Relaxed structures: Y2ZnSe4

In Y2ZnSe4, every Zn atom was replaced by Mg, Ca or Cd. Each began in the structure of Y2ZnSe4, and the atoms and the lattice relaxed within its symmetry.

Y2MgSe4 (Fd-3m), relaxed in PBEsol (VASP):
{"group": "Fd-3m", "origin": 2, "cell": {"a": 11.538}, "sites": [["Mg", "8b", 0.125, 0.125, 0.625], ["Se", "32e", 0.0046, 0.0046, 0.2454], ["Y", "16c", 0, 0, 0]]}

Y2CdSe4 (Fd-3m), held on the lattice of Y2ZnSe4, relaxed in PBEsol (VASP):
{"group": "Fd-3m", "origin": 2, "cell": {"a": 11.354}, "sites": [["Cd", "8b", 0.125, 0.125, 0.625], ["Se", "32e", 0.0055, 0.0055, 0.2445], ["Y", "16c", 0, 0, 0]]}
